Relaxed structures: RbGaF3

In RbGaF3, a fraction x of the Rb atoms was replaced by K. Every composition used one cell of 10 atoms with 2 of these sites, and the atoms and the lattice relaxed.

RbGaF3 (P-1), relaxed in r2SCAN (our DFT code):
{"group": "P-1", "cell": {"a": 4.59, "b": 6.678, "c": 6.709, "alpha": 111.09, "beta": 96.01, "gamma": 95.96}, "sites": [["F", "2i", 0.0644, 0.0178, 0.7261], ["F", "2i", 0.277, 0.3699, 0.6069], ["F", "2i", 0.3951, 0.7333, 0.0966], ["Ga", "2i", 0.3843, 0.123, 0.6339], ["Rb", "2i", 0.1457, 0.3431, 0.1753]]}

RbGaF3 (P-1), relaxed in PBEsol (our DFT code):
{"group": "P-1", "cell": {"a": 4.568, "b": 6.687, "c": 6.8, "alpha": 111.22, "beta": 96.99, "gamma": 95.41}, "sites": [["F", "2i", 0.0611, 0.7282, 0.0176], ["F", "2i", 0.2823, 0.6018, 0.3653], ["F", "2i", 0.3929, 0.0962, 0.7287], ["Ga", "2i", 0.3845, 0.6326, 0.1232], ["Rb", "2i", 0.1437, 0.1752, 0.3433]]}

RbGaF3 (P-1), relaxed in vdW-DF2 (VASP):
{"group": "P-1", "cell": {"a": 4.649, "b": 6.802, "c": 6.857, "alpha": 110.74, "beta": 95.39, "gamma": 95.39}, "sites": [["F", "2i", 0.0712, 0.0158, 0.7364], ["F", "2i", 0.2738, 0.373, 0.6071], ["F", "2i", 0.3844, 0.7281, 0.0933], ["Ga", "2i", 0.3918, 0.125, 0.6389], ["Rb", "2i", 0.1461, 0.3434, 0.1779]]}

KRbGa2F6 (P1), relaxed in PBEsol (our DFT code):
10
Lattice="4.5015 -0.2703 0.0298 -0.457 6.7059 0.18 -0.736 -2.5147 5.9953" pbc="T T T"
F 1.294 4.416 0.752
K 0.322 1.813 1.111
F 3.507 5.755 1.736
Ga 2.106 4.763 2.375
F 2.807 3.071 2.503
F 0.731 0.879 3.617
Ga 1.232 -0.877 3.863
F -0.32 -1.675 4.421
Rb 2.948 2.086 5.09
F 1.916 -0.625 5.557

KRbGa2F6 (P1), relaxed in vdW-DF2 (VASP):
10
Lattice="4.5715 -0.2246 0.064 -0.3933 6.7446 0.1956 -0.7291 -2.5259 6.1494" pbc="T T T"
F 1.333 4.442 0.781
K 0.348 1.828 1.157
F 3.596 5.875 1.769
Ga 2.182 4.82 2.433
F 2.965 3.1 2.57
F 0.747 0.935 3.739
Ga 1.296 -0.868 4.015
F -0.29 -1.703 4.596
Rb 3.067 2.136 5.232
F 2.001 -0.595 5.752

KGaF3 (P-1), relaxed in PBEsol (our DFT code):
{"group": "P-1", "cell": {"a": 4.443, "b": 6.397, "c": 6.706, "alpha": 109.89, "beta": 98.91, "gamma": 95.13}, "sites": [["F", "2i", 0.0629, 0.7469, 0.0184], ["F", "2i", 0.2799, 0.5953, 0.3653], ["F", "2i", 0.3727, 0.0866, 0.7122], ["Ga", "2i", 0.3913, 0.6367, 0.1271], ["K", "2i", 0.1514, 0.1726, 0.3414]]}

KGaF3 (P-1), relaxed in vdW-DF2 (VASP):
{"group": "P-1", "cell": {"a": 4.475, "b": 6.555, "c": 6.704, "alpha": 109.66, "beta": 97.04, "gamma": 94.3}, "sites": [["F", "2i", 0.072, 0.7592, 0.0162], ["F", "2i", 0.2616, 0.6012, 0.3725], ["F", "2i", 0.3686, 0.0842, 0.7075], ["Ga", "2i", 0.3973, 0.6444, 0.1301], ["K", "2i", 0.1431, 0.1786, 0.3453]]}
